Relaxed structures: Zr2Co2Ni

Superlattices of Zr2Co2Ni and Zr2Co2Pd were built with (001) interfaces. Each has n planes of Ni and then n of Pd, and n was varied. Indices refer to the conventional cell of the ordered crystal (Immm). Each stands free: its atoms and lattice relaxed, so the two kinds of layer share one in-plane lattice. The two pure crystals are given unstrained, in the same structure.

Zr4Co4NiPd (Pmmm), 1 + 1 superlattice, relaxed in PBEsol (VASP):
{"group": "Pmmm", "cell": {"a": 4.034, "b": 5.075, "c": 7.355}, "sites": [["Co", "2m", 0, 0.287, 0], ["Co", "2p", 0.5, 0.2233, 0.5], ["Ni", "1g", 0, 0.5, 0.5], ["Pd", "1b", 0.5, 0, 0], ["Zr", "2q", 0, 0, 0.2933], ["Zr", "2t", 0.5, 0.5, 0.2141]]}

Zr4Co4NiPd (Pmmn), 2 + 2 superlattice, relaxed in PBEsol (VASP):
{"group": "Pmmn", "origin": 2, "cell": {"a": 4.034, "b": 5.078, "c": 14.706}, "sites": [["Co", "4e", 0.25, 0.5264, 0.8763], ["Co", "4e", 0.25, 0.5373, 0.3739], ["Ni", "2b", 0.25, 0.75, 0.1236], ["Pd", "2b", 0.25, 0.75, 0.627], ["Zr", "2a", 0.25, 0.25, 0.0195], ["Zr", "2a", 0.25, 0.25, 0.2266], ["Zr", "2a", 0.25, 0.25, 0.5199], ["Zr", "2a", 0.25, 0.25, 0.7336]]}

Zr2Co2Pd (Immm), relaxed in PBEsol (VASP):
{"group": "Immm", "cell": {"a": 4.099, "b": 5.185, "c": 7.289}, "sites": [["Co", "4g", 0, 0.291, 0], ["Pd", "2b", 0, 0.5, 0.5], ["Zr", "4i", 0, 0, 0.2868]]}
